Relaxed structures: Sc16Se15N

A second N atom was put on Se sites at different distances from the first, in N-doped ScSe. All runs used one cell of 32 atoms, in which the atoms and the lattice relaxed.

Sc16Se15N (Im-3m), relaxed in r2SCAN:
{"group": "Im-3m", "cell": {"a": 10.847}, "sites": [["N", "2a", 0, 0, 0], ["Sc", "8c", 0.25, 0.25, 0.25], ["Sc", "12d", 0, 0.25, 0.5], ["Sc", "12e", 0, 0, 0.2094], ["Se", "6b", 0, 0, 0.5], ["Se", "24h", 0, 0.2485, 0.2485]]}

Sc16Se15N (Im-3m), relaxed in PBEsol:
{"group": "Im-3m", "cell": {"a": 10.717}, "sites": [["N", "2a", 0, 0, 0], ["Sc", "8c", 0.25, 0.25, 0.25], ["Sc", "12d", 0, 0.25, 0.5], ["Sc", "12e", 0, 0, 0.2109], ["Se", "6b", 0, 0, 0.5], ["Se", "24h", 0, 0.2485, 0.2485]]}

Sc8Se7N (Fmmm), close pair, relaxed in r2SCAN:
{"group": "Fmmm", "cell": {"a": 10.779, "b": 15.095, "c": 15.283}, "sites": [["N", "8h", 0, 0.1201, 0.5], ["Sc", "8i", 0, 0, 0.1277], ["Sc", "8i", 0, 0, 0.402], ["Sc", "16k", 0.25, 0.1267, 0.25], ["Sc", "16m", 0, 0.2272, 0.3949], ["Sc", "16o", 0.2079, 0.1188, 0.5], ["Se", "8h", 0, 0.1262, 0], ["Se", "16j", 0.25, 0.25, 0.1203], ["Se", "16m", 0, 0.1256, 0.2514], ["Se", "16n", 0.2485, 0, 0.374]]}

Sc8Se7N (Fmmm), close pair, relaxed in PBEsol:
{"group": "Fmmm", "cell": {"a": 10.652, "b": 14.916, "c": 15.106}, "sites": [["N", "8h", 0, 0.1184, 0.5], ["Sc", "8i", 0, 0, 0.127], ["Sc", "8i", 0, 0, 0.4008], ["Sc", "16k", 0.25, 0.1268, 0.25], ["Sc", "16m", 0, 0.2271, 0.3948], ["Sc", "16o", 0.2094, 0.1192, 0.5], ["Se", "8h", 0, 0.1265, 0], ["Se", "16j", 0.25, 0.25, 0.1202], ["Se", "16m", 0, 0.1261, 0.2507], ["Se", "16n", 0.2484, 0, 0.374]]}

Sc8Se7N (I4/mmm), far pair, relaxed in r2SCAN:
{"group": "I4/mmm", "cell": {"a": 10.751, "c": 10.793}, "sites": [["N", "2a", 0, 0, 0], ["N", "2b", 0, 0, 0.5], ["Sc", "4d", 0, 0.5, 0.25], ["Sc", "4e", 0, 0, 0.2889], ["Sc", "8f", 0.25, 0.25, 0.25], ["Sc", "8i", 0, 0.2036, 0], ["Sc", "8j", 0, 0.2126, 0.5], ["Se", "4c", 0, 0.5, 0], ["Se", "8h", 0.2486, 0.2486, 0], ["Se", "16n", 0, 0.2482, 0.2499]]}

Sc8Se7N (I4/mmm), far pair, relaxed in PBEsol:
{"group": "I4/mmm", "cell": {"a": 10.63, "c": 10.654}, "sites": [["N", "2a", 0, 0, 0], ["N", "2b", 0, 0, 0.5], ["Sc", "4d", 0, 0.5, 0.25], ["Sc", "4e", 0, 0, 0.2843], ["Sc", "8f", 0.25, 0.25, 0.25], ["Sc", "8i", 0, 0.205, 0], ["Sc", "8j", 0, 0.2128, 0.5], ["Se", "4c", 0, 0.5, 0], ["Se", "8h", 0.2489, 0.2489, 0], ["Se", "16n", 0, 0.2487, 0.25]]}
